Crystal record: PtHgIn (P3m1)

The starting structure is that of PtIn2 (Fm-3m), with 1/2 of the In replaced by Hg in one ordered arrangement.

Method
The geometry is from r2SCAN (VASP, 450 eV cutoff) under symmetry constraints. Values from PBEsol (VASP) and the machine-learned potential PET-MAD-S 1.6 follow a separate relaxation.

Computing times, on virtual CPUs of a shared Intel Xeon server
Method | k-points | One run
r2SCAN (VASP) | 11×11×4 | not given
r2SCAN (GPAW) | 11×11×4 | 6 min on 8 CPUs
PBEsol (VASP) | 11×11×4 | not given
LAK (VASP) | 11×11×4 | not given
PET-MAD-S 1.6 | n/a | under 1 s on 1 CPU
One run is the wall time to compute the 9-atom cell from scratch, at fixed geometry with those k-points, plus any analysis of its bands, orbitals and charges, which differs between methods.

The density of states is a broadened average over interpolated bands, and can be 20% or more from the value at the Fermi level itself. The k-mesh alone changes the proportions of a cell here by 2.0%, so axial ratios and single lattice constants are uncertain by about that much.

Structure
The crystal is trigonal (P3m1). Its primitive cell in POSCAR format:
PtHgIn
1.0
2.2945 -3.9742 0
-4.5891 0 0
0 0 -10.958
In Pt Hg
3 3 3
Direct
0.6667 0.3333 0.0824
0.6667 0.3333 0.5867
0.3333 0.6667 0.9169
0 0 0.0004
0.6667 0.3333 0.3337
0.3333 0.6667 0.6661
0 0 0.2551
0.3333 0.6667 0.4116
0 0 0.747

Stability
At 0 K, PET-MAD-S 1.6 finds no imaginary vibration in a supercell of 36 atoms. In r2SCAN another ordering, of space group P3m1, lies 15 meV/atom lower.

Properties
Property | r2SCAN | PBEsol | PET-MAD-S 1.6
Formation energy (eV/atom) | −0.284 | −0.226 | −0.305
Volume per atom (Å³) | 22.21 | 21.67 | 22.25
Bulk modulus (GPa) | n/a | n/a | 93
Density of states within 0.4 eV of E_F (states/eV per atom) | 0.37 | 0.39 | n/a

It has no band gap in r2SCAN.